Relaxed structures: Ba2AuCu

In Ba2AuCu, one Au atom in 8 was replaced by Zn or Pd. All runs used one cell of 32 atoms, in which the atoms and the lattice relaxed.

Ba2AuCu (Pmc21), relaxed in r2SCAN:
{"group": "Pmc2_1", "cell": {"a": 4.704, "b": 6.483, "c": 8.627}, "sites": [["Au", "2b", 0.5, 0.1465, 0.7112], ["Ba", "2a", 0, 0.1213, 0.9991], ["Ba", "2b", 0.5, 0.3771, 0.3606], ["Cu", "2a", 0, 0.3456, 0.6505]]}

Ba2AuCu (Pmc21), relaxed in PBEsol:
{"group": "Pmc2_1", "cell": {"a": 4.622, "b": 6.358, "c": 8.451}, "sites": [["Au", "2b", 0.5, 0.1461, 0.7114], ["Ba", "2a", 0, 0.1239, 0.0004], ["Ba", "2b", 0.5, 0.375, 0.3595], ["Cu", "2a", 0, 0.3474, 0.65]]}

Ba2AuCu (Pmc21), relaxed in HSE03:
{"group": "Pmc2_1", "cell": {"a": 4.776, "b": 6.641, "c": 8.636}, "sites": [["Au", "2b", 0.5, 0.1465, 0.711], ["Ba", "2a", 0, 0.1118, 0.9978], ["Ba", "2b", 0.5, 0.3836, 0.3615], ["Cu", "2a", 0, 0.3484, 0.6511]]}

Ba2AuCu (Pmc21), relaxed in HSE06:
{"group": "Pmc2_1", "cell": {"a": 4.778, "b": 6.658, "c": 8.627}, "sites": [["Au", "2b", 0.5, 0.147, 0.7107], ["Ba", "2a", 0, 0.1106, 0.9975], ["Ba", "2b", 0.5, 0.3847, 0.3619], ["Cu", "2a", 0, 0.348, 0.6513]]}

Zn substituting for Au in Ba2AuCu (Pmc21), 1 in 8, relaxed in r2SCAN:
32
Lattice="0 6.5455 8.6501 0 -6.5374 8.6439 9.3642 -6.5415 -0.0031" pbc="T T T"
Au 2.341 -0.954 1.827
Ba 7.04 -4.063 3.125
Ba 9.34 -7.341 4.292
Ba 4.706 -0.799 4.295
Cu 4.697 -4.286 5.622
Cu 0.087 2.192 5.656
Au 2.341 -5.571 6.141
Au 7.048 -5.567 6.141
Zn 2.341 1.065 6.107
Ba 7.029 -9.017 7.443
Ba 7.017 -2.475 7.447
Ba 2.341 -2.499 7.464
Ba 9.348 -12.305 8.615
Ba 4.698 -5.764 8.618
Ba 9.34 -5.744 8.669
Ba 4.707 0.797 8.672
Cu 9.36 -8.804 9.942
Cu 4.687 -2.263 9.945
Cu 4.69 -8.795 9.953
Cu 9.356 -2.253 9.956
Au 7.029 -7.504 10.467
Au 7.018 -0.962 10.471
Au 2.341 -0.94 10.464
Ba 2.341 -4.046 11.705
Ba 7.006 -4.059 11.772
Ba 2.341 2.492 11.768
Ba 0.006 -0.766 12.956
Ba 4.676 -0.766 12.956
Cu 4.595 -4.346 14.3
Cu 9.349 -4.282 14.269
Au 6.998 -5.563 14.788
Ba 2.341 -2.423 16.116

Zn substituting for Au in Ba2AuCu (Pmc21), 1 in 8, relaxed in PBEsol:
32
Lattice="0 6.4041 8.4755 0 -6.3933 8.4673 9.2074 -6.3987 -0.0041" pbc="T T T"
Au 2.302 -0.928 1.8
Ba 6.919 -3.993 3.049
Ba 9.182 -7.202 4.217
Ba 4.629 -0.803 4.221
Cu 4.616 -4.18 5.503
Cu 0.074 2.17 5.534
Au 2.302 -5.453 6.019
Au 6.927 -5.45 6.019
Zn 2.302 1.032 5.989
Ba 6.911 -8.8 7.282
Ba 2.302 -2.427 7.298
Ba 6.9 -2.401 7.286
Ba 9.193 -12.012 8.455
Ba 4.618 -5.613 8.459
Ba 9.182 -5.597 8.498
Ba 4.629 0.801 8.502
Cu 4.609 -8.615 9.746
Cu 9.206 -8.623 9.732
Cu 4.605 -2.224 9.736
Cu 9.202 -2.217 9.75
Au 2.302 -0.914 10.249
Au 6.911 -7.334 10.257
Au 6.9 -0.935 10.262
Ba 2.302 -3.973 11.463
Ba 6.892 -3.988 11.52
Ba 2.302 2.419 11.517
Ba 0.006 -0.773 12.704
Ba 4.598 -0.773 12.704
Cu 4.53 -4.223 14.002
Cu 9.195 -4.174 13.974
Au 6.884 -5.444 14.49
Ba 2.302 -2.349 15.778

Zn substituting for Au in Ba2AuCu (Pmc21), 1 in 8, relaxed in HSE03:
32
Lattice="0 6.7229 8.663 0 -6.718 8.6594 9.506 -6.7204 -0.0018" pbc="T T T"
Au 2.377 -0.988 1.83
Ba 7.15 -4.124 3.143
Ba 9.475 -7.478 4.28
Ba 4.784 -0.758 4.282
Cu 4.765 -4.388 5.64
Cu 0.07 2.274 5.67
Au 7.149 -5.714 6.15
Zn 2.377 1.066 6.129
Au 2.377 -5.72 6.151
Ba 7.133 -9.316 7.462
Ba 2.377 -2.618 7.484
Ba 7.127 -2.595 7.464
Ba 9.493 -12.71 8.624
Ba 4.767 -5.99 8.626
Ba 9.471 -5.97 8.683
Ba 4.788 0.75 8.685
Cu 4.76 -9.057 9.975
Cu 9.502 -9.056 9.966
Cu 4.757 -2.335 9.968
Cu 9.499 -2.337 9.976
Au 7.133 -7.724 10.48
Au 2.377 -0.973 10.472
Au 7.126 -1.004 10.482
Ba 2.377 -4.097 11.738
Ba 7.109 -4.121 11.805
Ba 2.377 2.608 11.793
Ba 0.004 -0.715 12.961
Ba 4.749 -0.715 12.961
Cu 4.683 -4.444 14.329
Cu 9.494 -4.386 14.301
Au 7.11 -5.712 14.811
Ba 2.377 -2.536 16.149

Zn substituting for Au in Ba2AuCu (Pmc21), 1 in 8, relaxed in HSE06:
32
Lattice="0 6.7315 8.6629 0 -6.7288 8.661 9.5098 -6.7301 -0.0009" pbc="T T T"
Au 2.377 -0.992 1.829
Ba 2.377 -4.116 3.132
Ba 7.153 -4.124 3.146
Ba 9.478 -7.483 4.28
Ba 4.786 -0.753 4.281
Cu 4.767 -4.399 5.642
Cu 0.07 2.271 5.671
Au 7.151 -5.721 6.149
Zn 2.377 1.066 6.129
Au 2.377 -5.727 6.151
Ba 7.135 -9.335 7.464
Ba 2.377 -2.626 7.486
Ba 7.129 -2.605 7.465
Ba 9.497 -12.736 8.625
Ba 4.768 -6.005 8.626
Ba 9.474 -5.985 8.685
Ba 4.79 0.745 8.686
Cu 4.762 -9.068 9.978
Cu 9.506 -9.066 9.969
Cu 4.759 -2.336 9.97
Cu 9.503 -2.338 9.978
Au 7.135 -7.739 10.48
Au 2.377 -0.977 10.472
Au 7.129 -1.009 10.481
Ba 2.377 -4.098 11.742
Ba 7.111 -4.123 11.808
Ba 0.004 -0.711 12.961
Ba 4.751 -0.711 12.961
Cu 4.685 -4.458 14.332
Cu 9.498 -4.397 14.304
Au 7.113 -5.72 14.811
Ba 2.377 -2.549 16.15

Pd substituting for Au in Ba2AuCu (Pmc21), 1 in 8, relaxed in r2SCAN:
32
Lattice="0 6.444 8.6099 0 -6.4607 8.6227 9.4002 -6.4524 0.0064" pbc="T T T"
Au 2.35 -0.959 1.812
Ba 7.043 -4.032 3.11
Ba 0.042 -0.781 4.328
Ba 4.658 -0.781 4.328
Cu 4.697 -4.225 5.61
Cu 0.033 2.215 5.604
Au 2.35 -5.514 6.133
Au 7.056 -5.521 6.137
Pd 2.35 1.013 6.113
Ba 7.043 -8.886 7.417
Ba 2.35 -2.413 7.41
Ba 7.057 -2.434 7.41
Ba 0.005 -5.665 8.616
Ba 4.695 -5.665 8.616
Ba 0.039 0.783 8.584
Ba 4.661 0.783 8.584
Cu 4.697 -8.69 9.92
Cu 9.397 -8.689 9.92
Cu 4.703 -2.237 9.913
Cu 0.004 4.214 9.908
Au 7.045 -7.406 10.446
Au 7.056 -0.953 10.439
Au 2.35 -0.97 10.452
Ba 7.057 -4.041 11.726
Ba 2.35 2.404 11.726
Ba 2.35 -4.059 11.759
Ba 9.392 -7.263 12.927
Ba 4.709 -0.81 12.921
Cu 4.667 -4.246 14.226
Cu 0.003 2.219 14.219
Au 7.044 -5.529 14.753
Ba 2.35 -2.475 16.009

Pd substituting for Au in Ba2AuCu (Pmc21), 1 in 8, relaxed in PBEsol:
32
Lattice="0 6.3176 8.4359 0 -6.3328 8.4475 9.2364 -6.3252 0.0058" pbc="T T T"
Au 2.309 -0.934 1.776
Ba 6.921 -3.963 3.035
Ba 0.042 -0.782 4.25
Ba 4.577 -0.782 4.25
Cu 4.617 -4.128 5.491
Cu 0.029 2.181 5.487
Au 2.309 -5.405 6.01
Au 6.934 -5.411 6.014
Pd 2.309 0.962 6.002
Ba 6.932 -2.372 7.249
Ba 2.309 -2.344 7.242
Ba 6.922 -8.697 7.255
Ba 0.04 0.785 8.424
Ba 4.578 0.785 8.424
Ba 0.007 -5.535 8.452
Ba 4.611 -5.535 8.452
Cu 4.617 -8.531 9.712
Cu 9.234 -8.53 9.714
Cu 4.621 -2.205 9.708
Cu 0.002 4.119 9.701
Au 6.923 -7.253 10.236
Au 2.309 -0.949 10.244
Au 6.931 -0.928 10.23
Ba 2.309 -3.992 11.515
Ba 6.934 -3.971 11.476
Ba 2.309 2.348 11.476
Ba 9.229 -7.134 12.679
Ba 4.626 -0.809 12.673
Cu 4.589 -4.151 13.935
Cu 0.001 2.189 13.927
Au 6.92 -5.419 14.455
Ba 2.309 -2.418 15.674

Pd substituting for Au in Ba2AuCu (Pmc21), 1 in 8, relaxed in HSE03:
32
Lattice="0 6.6067 8.6122 0 -6.6222 8.6237 9.5392 -6.6145 0.0058" pbc="T T T"
Au 2.385 -0.984 1.81
Ba 7.148 -4.087 3.119
Ba 0.046 -0.733 4.317
Ba 4.724 -0.733 4.317
Cu 0.004 -4.311 5.617
Cu 4.766 -4.311 5.617
Cu 0.029 2.296 5.609
Au 7.16 -5.658 6.134
Au 2.385 -5.649 6.131
Pd 2.385 1.03 6.118
Ba 7.15 -9.153 7.425
Ba 2.385 -2.523 7.425
Ba 7.159 -2.539 7.42
Ba 0.005 -5.873 8.603
Ba 4.765 -5.873 8.603
Ba 0.044 0.74 8.57
Ba 4.725 0.74 8.57
Cu 4.767 -8.928 9.927
Cu 9.537 -8.93 9.925
Cu 4.772 -2.315 9.919
Cu 0.003 4.301 9.915
Au 7.15 -7.59 10.444
Au 7.159 -0.976 10.439
Au 2.385 -0.99 10.454
Ba 7.161 -4.095 11.737
Ba 2.385 2.512 11.739
Ba 2.385 -4.115 11.773
Ba 9.532 -7.38 12.915
Ba 4.776 -0.765 12.909
Cu 4.741 -4.327 14.232
Au 7.148 -5.666 14.752
Ba 2.385 -2.587 16.023

Pd substituting for Au in Ba2AuCu (Pmc21), 1 in 8, relaxed in HSE06:
32
Lattice="0 6.6154 8.6104 0 -6.6309 8.6219 9.5411 -6.6232 0.0058" pbc="T T T"
Au 2.385 -0.987 1.808
Ba 7.149 -4.089 3.121
Ba 0.046 -0.73 4.314
Ba 4.724 -0.73 4.314
Cu 0.004 -4.32 5.617
Cu 4.767 -4.32 5.617
Cu 0.028 2.296 5.608
Au 2.385 -5.655 6.128
Au 7.162 -5.665 6.132
Pd 2.385 1.034 6.115
Ba 7.151 -9.169 7.425
Ba 2.385 -2.53 7.425
Ba 7.16 -2.546 7.419
Ba 0.004 -5.884 8.6
Ba 4.767 -5.884 8.6
Ba 0.045 0.736 8.567
Ba 4.726 0.736 8.567
Cu 4.768 -8.936 9.926
Cu 9.539 -8.939 9.924
Cu 4.773 -2.316 9.918
Cu 0.003 4.31 9.915
Au 7.152 -7.602 10.441
Au 7.16 -0.979 10.435
Au 2.385 -0.993 10.45
Ba 7.163 -4.097 11.737
Ba 2.385 2.519 11.738
Ba 2.385 -4.117 11.772
Ba 9.534 -7.385 12.911
Ba 4.777 -0.762 12.905
Cu 4.742 -4.335 14.23
Au 7.15 -5.673 14.748
Ba 2.385 -2.593 16.021
